Relaxed structures: TaS2

In TaS2, one S atom in 18 was replaced by P, Cl or Se. All runs used one cell of 27 atoms, in which the atoms and the lattice relaxed.

P substituting for S in TaS2 (P-3m1), 1 in 18, relaxed in PBE+D3(BJ) (GPAW):
{"group": "R3m", "cell": {"a": 10.001, "c": 17.202}, "sites": [["P", "3a", 0, 0, 0.3499], ["S", "3a", 0, 0, 0.0223], ["S", "3a", 0, 0, 0.689], ["S", "9b", 0.1106, 0.5553, 0.8673], ["S", "9b", 0.1109, 0.2218, 0.8678], ["S", "9b", 0.1111, 0.2221, 0.5347], ["S", "18c", 0.0002, 0.333, 0.6883], ["Ta", "9b", 0.2164, 0.1082, 0.4434], ["Ta", "9b", 0.2217, 0.4434, 0.4447], ["Ta", "9b", 0.222, 0.444, 0.7784]]}

Cl substituting for S in TaS2 (P-3m1), 1 in 18, relaxed in PBE+D3(BJ) (GPAW):
{"group": "R3m", "cell": {"a": 10.023, "c": 17.407}, "sites": [["Cl", "3a", 0, 0, 0.0355], ["S", "3a", 0, 0, 0.3537], ["S", "3a", 0, 0, 0.6858], ["S", "9b", 0.1066, 0.2132, 0.8744], ["S", "9b", 0.1098, 0.2195, 0.1934], ["S", "9b", 0.1106, 0.2212, 0.5304], ["S", "18c", 0.0031, 0.3348, 0.3544], ["Ta", "9b", 0.2043, 0.4086, 0.7804], ["Ta", "9b", 0.214, 0.107, 0.7782], ["Ta", "9b", 0.2221, 0.4443, 0.1093]]}

Se substituting for S in TaS2 (P-3m1), 1 in 18, relaxed in PBE+D3(BJ) (GPAW):
{"group": "R3m", "cell": {"a": 10.003, "c": 17.411}, "sites": [["S", "3a", 0, 0, 0.0238], ["S", "3a", 0, 0, 0.689], ["S", "9b", 0.1109, 0.2219, 0.5331], ["S", "9b", 0.111, 0.5555, 0.8664], ["S", "9b", 0.111, 0.2221, 0.8677], ["S", "18c", 0.0003, 0.3325, 0.6893], ["Se", "3a", 0, 0, 0.3459], ["Ta", "9b", 0.2206, 0.1103, 0.7784], ["Ta", "9b", 0.2211, 0.4421, 0.7781], ["Ta", "9b", 0.2217, 0.4434, 0.1113]]}
